Relaxed structures: Ga2Al4AsSb5

In Ga2Al4AsSb5, every Al atom was replaced by B or In. Each began in the structure of Ga2Al4AsSb5, and the atoms and the lattice relaxed within its symmetry.

Ga2Al4AsSb5 (Pmm2), relaxed in PBEsol (VASP):
{"group": "Pmm2", "cell": {"a": 4.297, "b": 12.905, "c": 6.059}, "sites": [["Al", "1a", 0, 0, 0.9941], ["Al", "1d", 0.5, 0.5, 0.5288], ["Al", "2h", 0.5, 0.1703, 0.4945], ["As", "1b", 0, 0.5, 0.75], ["Ga", "2g", 0, 0.3456, 0.994], ["Sb", "1c", 0.5, 0, 0.2497], ["Sb", "2g", 0, 0.1733, 0.7513], ["Sb", "2h", 0.5, 0.3406, 0.2488]]}

Ga2Al4AsSb5 (Pmm2), relaxed in MS-B86bl (VASP):
{"group": "Pmm2", "cell": {"a": 4.33, "b": 13.013, "c": 6.121}, "sites": [["Al", "1a", 0, 0, 0.9968], ["Al", "1d", 0.5, 0.5, 0.5264], ["Al", "2h", 0.5, 0.1704, 0.4958], ["As", "1b", 0, 0.5, 0.7484], ["Ga", "2g", 0, 0.346, 0.9921], ["Sb", "1c", 0.5, 0, 0.2517], ["Sb", "2g", 0, 0.173, 0.7523], ["Sb", "2h", 0.5, 0.3403, 0.248]]}

Ga2B4AsSb5 (Pmm2), relaxed in PBEsol (VASP):
{"group": "Pmm2", "cell": {"a": 3.813, "b": 11.571, "c": 5.505}, "sites": [["As", "1b", 0, 0.5, 0.7266], ["B", "1a", 0, 0, 0.9907], ["B", "1d", 0.5, 0.5, 0.5291], ["B", "2h", 0.5, 0.1558, 0.4924], ["Ga", "2g", 0, 0.3359, 0.9918], ["Sb", "1c", 0.5, 0, 0.2284], ["Sb", "2g", 0, 0.1513, 0.7292], ["Sb", "2h", 0.5, 0.3334, 0.2992]]}

Ga2In4AsSb5 (Pmm2), relaxed in PBEsol (VASP):
{"group": "Pmm2", "cell": {"a": 4.463, "b": 13.43, "c": 6.295}, "sites": [["As", "1b", 0, 0.5, 0.7643], ["Ga", "2g", 0, 0.349, 0.9936], ["In", "1a", 0, 0, 0.9928], ["In", "1d", 0.5, 0.5, 0.5257], ["In", "2h", 0.5, 0.1756, 0.4946], ["Sb", "1c", 0.5, 0, 0.2589], ["Sb", "2g", 0, 0.1816, 0.7619], ["Sb", "2h", 0.5, 0.3425, 0.2291]]}

Ga2In4AsSb5 (Pmm2), relaxed in MS-B86bl (VASP):
{"group": "Pmm2", "cell": {"a": 4.512, "b": 13.547, "c": 6.347}, "sites": [["As", "1b", 0, 0.5, 0.7647], ["Ga", "2g", 0, 0.3474, 0.9921], ["In", "1a", 0, 0, 0.9976], ["In", "1d", 0.5, 0.5, 0.5256], ["In", "2h", 0.5, 0.1763, 0.4947], ["Sb", "1c", 0.5, 0, 0.2607], ["Sb", "2g", 0, 0.1803, 0.7606], ["Sb", "2h", 0.5, 0.3425, 0.2283]]}
